Orthorhombic Co3Ag from first principles

This crystal was derived from Ag (P63/mmc) by replacing 75% of the Ag by Co in an ordered pattern.

Method
PBEsol: plane-wave DFT (VASP), gave the structure
MACE-MPA-0: machine-learned potential, relaxed for itself

Computing times, on virtual CPUs of a shared server
Method | k-points | One run
PBEsol (VASP) | 13×13×13 | 4.1 min on 16 CPUs
MACE-MPA-0 | n/a | under 1 s on 1 CPU
One run is the wall time to compute the 8-atom cell from scratch, at fixed geometry with those k-points, plus any analysis of its bands, orbitals and charges, which differs between methods.

The density of states is a broadened average over interpolated bands, and can be 20% or more from the value at the Fermi level itself. The spins were started parallel, and another order may lie lower. The k-mesh alone can make changes of about 3% in the density of states, so its trend here is hardly resolved.

Structure
The crystal is orthorhombic (Imm2). Its primitive cell in POSCAR format:
Co3Ag
1.0
0 0 -2.5661
-4.3811 0 0
2.1905 8.557 -1.2831
Co Ag
6 2
Direct
0.0167 0.0289 0.9666
0.2333 0.8122 0.5334
0.125 0.2469 0.75
0.625 0.7276 0.75
0.8535 0.6945 0.293
0.3965 0.1515 0.207
0.4896 0.5546 0.0208
0.7604 0.2838 0.4792

Stability
At 0 K, MACE-MPA-0 finds no imaginary vibration in a supercell of 64 atoms. In PBEsol it is unstable against its elements.

Properties
Formation energy (eV/atom): PBEsol gives 0.309, MACE-MPA-0 gives 0.319
Spin moment per atom (μB): PBEsol gives 1.22
Volume per atom (Å³): PBEsol gives 12.03, MACE-MPA-0 gives 12.82
Bulk modulus (GPa): MACE-MPA-0 gives 155
Density of states at E_F (states/eV per atom): PBEsol gives 0.89

It has no band gap in PBEsol, and the states at the Fermi level are mainly Co d.